Crystal record: Hg2ZnSe2Te (I-4m2)

Hg2ZnSe2Te was modelled from Cd2ZnSe2Te (I-4m2; itself made from CdSe by substitution) by replacing Cd by Hg.

PBEsol: plane-wave DFT (VASP), gave the structure
HSE06: hybrid DFT (VASP), at the PBEsol geometry
SevenNet-0: machine-learned potential, relaxed for itself
r2SCAN: meta-GGA DFT (GPAW), relaxed for itself

Computing times, on virtual CPUs of a shared Intel Xeon server
Method | k-points | One run
PBEsol (VASP) | 9×9×9 | not given
r2SCAN (GPAW) | 9×9×9 | 17 min on 8 CPUs
MS-B86bl (VASP) | 9×9×9 | not given
HSE06 (VASP) | 5×5×5 | not given
SevenNet-0 | n/a | under 1 s on 1 CPU
One run is the wall time to compute the 6-atom cell from scratch, at fixed geometry with those k-points, plus any analysis of its bands, orbitals and charges, which differs between methods.

Spin-orbit coupling is left out of the properties listed below, though the crystal holds Hg and Te.

Property | PBEsol | HSE06 | SevenNet-0 | r2SCAN
Band gap (eV) | 0.00 | 0.35 | n/a | 0.00
Formation energy (eV/atom) | −0.301 | n/a | −0.346 | n/a
Volume per atom (Å³) | 28.35 | n/a | 30.12 | 28.95
Bulk modulus (GPa) | 52 | n/a | 42 | n/a
Shear modulus (GPa) | 16 | n/a | 11 | n/a
Debye temperature from elasticity (K) | 164 | n/a | 138 | n/a
Highest TO phonon at Γ (cm⁻¹) | 190 | n/a | 169 | 183

It has no band gap in PBEsol. The force field Stillinger-Weber disagrees on the highest TO phonon at Γ, giving 301 cm⁻¹.

At 0 K, PBEsol finds no imaginary vibration at the zone centre, though r2SCAN finds a vibration that is very soft or unstable.

The crystal is tetragonal (I-4m2). Its primitive cell in POSCAR format:
Hg2ZnSe2Te
1.0
0 -4.3007 0
-4.3007 0 0
2.1504 -2.1504 -9.1964
Zn Se Hg Te
1 2 2 1
Direct
0 0 0
0.4317 0.0683 0.1365
0.0683 0.4317 0.8635
0.346 0.654 0.308
0.654 0.346 0.692
0.75 0.75 0.5

Zn has 4 Se at 2.49 Å; Hg has 2 Se at 2.67 and 2 Te at 2.78 Å.